Relaxed structures: SiSn

Biaxial strain was applied to SiSn in the (0001) plane. Positive strain is tensile. The atoms and the rest of the lattice relaxed, so that the only stress is the imposed one.

SiSn (P-6m2), relaxed in MS2 (GPAW):
{"group": "P-6m2", "cell": {"a": 4.227, "c": 6.964}, "sites": [["Si", "2g", 0, 0, 0.1697], ["Sn", "2h", "1/3", "2/3", 0.2975]]}

SiSn (P-6m2), +0.75% biaxial strain in the (0001) plane, relaxed in r2SCAN (VASP):
{"group": "P-6m2", "cell": {"a": 4.264, "c": 6.978}, "sites": [["Si", "2g", 0, 0, 0.17], ["Sn", "2h", "1/3", "2/3", 0.2963]]}

SiSn (P-6m2), +0.75% biaxial strain in the (0001) plane, relaxed in PBEsol (Quantum ESPRESSO):
{"group": "P-6m2", "cell": {"a": 4.25, "c": 6.936}, "sites": [["Si", "2g", 0, 0, 0.1706], ["Sn", "2h", "1/3", "2/3", 0.2962]]}

SiSn (P-6m2), +0.75% biaxial strain in the (0001) plane, relaxed in MS2 (GPAW):
{"group": "P-6m2", "cell": {"a": 4.259, "c": 6.946}, "sites": [["Si", "2g", 0, 0, 0.1704], ["Sn", "2h", "1/3", "2/3", 0.2968]]}

SiSn (P-6m2), +0.75% biaxial strain in the (0001) plane, relaxed in PBE (CP2K):
{"group": "P-6m2", "cell": {"a": 4.322, "c": 7.059}, "sites": [["Si", "2g", 0, 0, 0.169], ["Sn", "2h", "1/3", "2/3", 0.2955]]}

SiSn (P-6m2), +1.5% biaxial strain in the (0001) plane, relaxed in r2SCAN (VASP):
{"group": "P-6m2", "cell": {"a": 4.296, "c": 6.964}, "sites": [["Si", "2g", 0, 0, 0.1705], ["Sn", "2h", "1/3", "2/3", 0.2957]]}

SiSn (P-6m2), +1.5% biaxial strain in the (0001) plane, relaxed in PBEsol (Quantum ESPRESSO):
{"group": "P-6m2", "cell": {"a": 4.281, "c": 6.914}, "sites": [["Si", "2g", 0, 0, 0.1713], ["Sn", "2h", "1/3", "2/3", 0.2954]]}

SiSn (P-6m2), +1.5% biaxial strain in the (0001) plane, relaxed in MS2 (GPAW):
{"group": "P-6m2", "cell": {"a": 4.291, "c": 6.929}, "sites": [["Si", "2g", 0, 0, 0.171], ["Sn", "2h", "1/3", "2/3", 0.296]]}

SiSn (P-6m2), +1.5% biaxial strain in the (0001) plane, relaxed in PBE (CP2K):
{"group": "P-6m2", "cell": {"a": 4.354, "c": 7.042}, "sites": [["Si", "2g", 0, 0, 0.1696], ["Sn", "2h", "1/3", "2/3", 0.2948]]}

SiSn (P-6m2), +2.25% biaxial strain in the (0001) plane, relaxed in r2SCAN (VASP):
{"group": "P-6m2", "cell": {"a": 4.327, "c": 6.95}, "sites": [["Si", "2g", 0, 0, 0.1711], ["Sn", "2h", "1/3", "2/3", 0.295]]}

SiSn (P-6m2), +2.25% biaxial strain in the (0001) plane, relaxed in PBEsol (Quantum ESPRESSO):
{"group": "P-6m2", "cell": {"a": 4.313, "c": 6.897}, "sites": [["Si", "2g", 0, 0, 0.1719], ["Sn", "2h", "1/3", "2/3", 0.2947]]}

SiSn (P-6m2), +2.25% biaxial strain in the (0001) plane, relaxed in PBE (ABINIT):
{"group": "P-6m2", "cell": {"a": 4.37, "c": 7.001}, "sites": [["Si", "2g", 0, 0, 0.1708], ["Sn", "2h", "1/3", "2/3", 0.2942]]}

SiSn (P-6m2), +2.25% biaxial strain in the (0001) plane, relaxed in MS2 (GPAW):
{"group": "P-6m2", "cell": {"a": 4.322, "c": 6.913}, "sites": [["Si", "2g", 0, 0, 0.1715], ["Sn", "2h", "1/3", "2/3", 0.2953]]}

SiSn (P-6m2), +2.25% biaxial strain in the (0001) plane, other dimensions held, relaxed in r2SCAN (VASP):
{"group": "P-6m2", "cell": {"a": 4.327, "c": 6.994}, "sites": [["Si", "2g", 0, 0, 0.1705], ["Sn", "2h", "1/3", "2/3", 0.2953]]}

SiSn (P-6m2), +2.25% biaxial strain in the (0001) plane, other dimensions held, relaxed in PBEsol (Quantum ESPRESSO):
{"group": "P-6m2", "cell": {"a": 4.313, "c": 6.957}, "sites": [["Si", "2g", 0, 0, 0.1712], ["Sn", "2h", "1/3", "2/3", 0.2952]]}

SiSn (P-6m2), +2.25% biaxial strain in the (0001) plane, other dimensions held, relaxed in MS2 (GPAW):
{"group": "P-6m2", "cell": {"a": 4.322, "c": 6.964}, "sites": [["Si", "2g", 0, 0, 0.1709], ["Sn", "2h", "1/3", "2/3", 0.2956]]}

SiSn (P-6m2), +2.25% biaxial strain in the (0001) plane, other dimensions held, relaxed in PBE (CP2K):
{"group": "P-6m2", "cell": {"a": 4.386, "c": 7.075}, "sites": [["Si", "2g", 0, 0, 0.1695], ["Sn", "2h", "1/3", "2/3", 0.2944]]}
